Relaxed structures from a DFT study of Sb on Si's site in RuSi (P213)

They can include metastable forms and reference structures, such as a clean host or a free molecule. Learned potentials proposed many of the starting structures, and made any amorphous part.

A periodic cell (Ru36SbSi35, net moment 1 μB), relaxed in DD-RSH-CAM:
72
Lattice="0 -4.7051 -9.4102 -9.4102 0 4.7051 -4.7051 9.4102 0" pbc="T T T"
Ru -5.293 2.893 -7.628
Si -2.784 -2.754 -7.47
Si -5.102 -4.311 -6.646
Si -5.111 0.415 -6.642
Si -5.168 5.067 -6.645
Ru -7.599 -0.567 -6.474
Ru -2.916 -0.554 -6.484
Ru -7.615 4.144 -6.487
Ru -6.48 -2.95 -5.309
Ru -1.787 -2.909 -5.279
Ru -11.188 1.78 -5.271
Ru -6.484 1.8 -5.268
Si -9.051 -1.934 -5.169
Si -4.278 -1.955 -5.13
Si -8.99 2.77 -5.105
Si -4.304 2.778 -5.105
Si -11.354 -0.401 -4.31
Si -6.601 -0.356 -4.293
Si -1.941 -0.398 -4.292
Si -11.345 4.238 -4.346
Si -6.642 4.303 -4.291
Ru -8.925 -4.218 -4.229
Ru -8.834 0.576 -4.15
Ru -4.118 0.602 -4.139
Ru -8.831 5.252 -4.128
Ru -4.158 5.288 -4.14
Ru -5.174 -1.74 -2.951
Ru -10.016 -1.786 -2.938
Ru -9.978 2.914 -2.912
Ru -5.279 2.918 -2.916
Ru -5.287 7.623 -2.914
Sb -7.477 -2.767 -2.776
Si -12.175 1.934 -2.762
Si -7.471 1.944 -2.752
Si -2.767 1.966 -2.773
Si -7.478 6.66 -2.769
Si -9.84 0.425 -1.953
Si -5.104 0.437 -1.933
Si -9.769 5.1 -1.898
Si -5.121 5.115 -1.949
Ru -2.908 -0.55 -1.777
Ru -12.339 4.112 -1.786
Ru -7.61 4.13 -1.777
Ru -2.922 4.158 -1.79
Ru -7.652 -0.462 -1.739
Ru -11.185 1.789 -0.565
Ru -1.813 1.798 -0.584
Ru -6.487 6.481 -0.577
Ru -6.479 1.8 -0.545
Ru -11.138 6.457 -0.475
Si -9.013 -1.889 -0.36
Si -8.994 2.773 -0.392
Si -4.286 2.771 -0.406
Si -8.971 7.469 -0.398
Si -4.306 7.459 -0.422
Si -6.642 -0.401 0.435
Si -11.366 4.283 0.423
Si -6.625 4.291 0.409
Si -6.654 8.997 0.406
Ru -8.847 0.587 0.601
Ru -4.136 0.566 0.572
Ru -8.8 5.267 0.585
Ru -4.128 5.276 0.568
Ru -9.982 2.934 1.795
Ru -5.26 2.921 1.791
Ru -9.958 7.618 1.799
Si -7.46 1.955 1.931
Si -12.158 6.629 1.936
Si -7.472 6.649 1.951
Si -9.833 0.399 2.771
Si -9.798 5.123 2.774
Ru -12.32 8.817 2.9

A periodic cell (Ru36SbSi35, charge -1), relaxed in HSE06:
72
Lattice="0 -4.7051 -9.4102 -9.4102 0 4.7051 -4.7051 9.4102 0" pbc="T T T"
Ru -5.322 2.868 -7.645
Si -2.787 -2.759 -7.481
Si -5.106 -4.323 -6.652
Si -5.119 0.409 -6.652
Si -5.162 5.043 -6.67
Ru -7.609 -0.584 -6.479
Ru -2.928 -0.569 -6.484
Ru -7.627 4.125 -6.492
Ru -6.46 -2.959 -5.317
Ru -1.783 -2.928 -5.302
Ru -11.188 1.768 -5.284
Ru -6.486 1.782 -5.264
Si -9.064 -1.94 -5.181
Si -4.275 -1.973 -5.137
Si -8.996 2.76 -5.106
Si -4.308 2.765 -5.122
Ru -8.932 -4.185 -4.258
Si -11.362 -0.405 -4.32
Si -6.612 -0.369 -4.297
Si -1.95 -0.405 -4.301
Si -11.367 4.24 -4.347
Si -6.642 4.292 -4.306
Ru -8.839 0.567 -4.152
Ru -4.124 0.597 -4.138
Ru -8.826 5.241 -4.126
Ru -4.163 5.283 -4.137
Ru -10.024 -1.786 -2.957
Ru -5.182 -1.748 -2.965
Ru -9.993 2.916 -2.926
Ru -5.289 2.913 -2.926
Ru -5.304 7.625 -2.929
Sb -7.481 -2.787 -2.784
Si -12.19 1.943 -2.757
Si -7.478 1.927 -2.755
Si -2.775 1.961 -2.783
Si -7.487 6.654 -2.779
Si -9.848 0.416 -1.963
Si -5.132 5.104 -1.955
Si -5.112 0.422 -1.944
Si -9.777 5.091 -1.901
Ru -2.924 -0.566 -1.778
Ru -12.33 4.115 -1.759
Ru -7.628 4.105 -1.777
Ru -2.94 4.148 -1.797
Ru -7.673 -0.483 -1.745
Ru -11.186 1.765 -0.573
Ru -6.479 1.781 -0.558
Ru -1.835 1.794 -0.604
Ru -6.495 6.468 -0.602
Ru -11.138 6.455 -0.477
Si -9.018 -1.902 -0.364
Si -9.004 2.753 -0.395
Si -4.291 2.754 -0.416
Si -8.973 7.454 -0.401
Si -4.325 7.458 -0.423
Si -6.652 -0.416 0.426
Si -11.374 4.283 0.422
Si -6.632 4.283 0.399
Si -6.648 8.993 0.396
Ru -8.841 0.578 0.611
Ru -4.134 0.558 0.573
Ru -8.803 5.258 0.585
Ru -4.125 5.274 0.567
Ru -9.995 2.938 1.783
Ru -5.261 2.921 1.77
Ru -9.965 7.615 1.791
Si -7.452 1.944 1.93
Si -12.16 6.619 1.932
Si -7.475 6.636 1.95
Si -9.835 0.394 2.775
Si -9.798 5.116 2.771
Ru -12.333 8.795 2.901

A periodic cell (Ru36SbSi35, charge -1), relaxed in DD-RSH-CAM:
72
Lattice="0 -4.7051 -9.4102 -9.4102 0 4.7051 -4.7051 9.4102 0" pbc="T T T"
Ru -5.297 2.884 -7.639
Si -2.787 -2.763 -7.483
Si -5.105 -4.323 -6.652
Si -5.171 5.06 -6.653
Si -5.117 0.404 -6.645
Ru -7.594 -0.58 -6.48
Ru -2.918 -0.557 -6.49
Ru -7.618 4.132 -6.504
Ru -6.478 -2.963 -5.316
Ru -1.796 -2.911 -5.29
Ru -11.198 1.772 -5.284
Ru -6.486 1.793 -5.276
Si -9.054 -1.941 -5.176
Si -4.269 -1.979 -5.143
Si -8.996 2.767 -5.113
Si -4.312 2.777 -5.113
Si -11.362 -0.408 -4.32
Si -6.604 -0.357 -4.289
Si -1.943 -0.401 -4.298
Si -11.351 4.23 -4.348
Si -6.642 4.295 -4.304
Ru -8.92 -4.215 -4.228
Ru -8.846 0.567 -4.182
Ru -4.12 0.605 -4.148
Ru -8.836 5.216 -4.133
Ru -4.191 5.276 -4.148
Ru -10.027 -1.79 -2.951
Ru -5.156 -1.754 -2.979
Ru -9.984 2.898 -2.916
Ru -5.295 2.901 -2.922
Ru -5.3 7.615 -2.919
Sb -7.471 -2.761 -2.77
Si -12.182 1.93 -2.768
Si -7.488 1.921 -2.751
Si -2.772 1.958 -2.776
Si -7.496 6.657 -2.784
Si -9.854 0.428 -1.975
Si -5.12 0.424 -1.951
Si -5.137 5.099 -1.957
Si -9.773 5.095 -1.901
Ru -2.917 -0.554 -1.781
Ru -7.685 -0.448 -1.756
Ru -12.343 4.103 -1.791
Ru -7.618 4.113 -1.78
Ru -2.937 4.149 -1.798
Ru -11.185 1.781 -0.569
Ru -1.823 1.785 -0.59
Ru -6.494 6.467 -0.59
Ru -6.485 1.786 -0.542
Ru -11.15 6.429 -0.457
Si -9.014 -1.892 -0.362
Si -8.998 2.765 -0.386
Si -4.293 2.757 -0.415
Si -8.982 7.449 -0.415
Si -4.316 7.452 -0.432
Si -6.663 -0.422 0.422
Si -11.388 4.27 0.427
Si -6.625 4.278 0.403
Si -6.657 8.987 0.399
Ru -8.854 0.58 0.615
Ru -4.141 0.557 0.564
Ru -8.795 5.256 0.582
Ru -4.136 5.268 0.564
Ru -9.989 2.938 1.793
Ru -5.257 2.908 1.787
Ru -9.962 7.613 1.788
Si -7.46 1.943 1.931
Si -12.161 6.61 1.918
Si -7.473 6.638 1.945
Si -9.839 0.389 2.775
Si -9.792 5.118 2.773
Ru -12.327 8.803 2.897
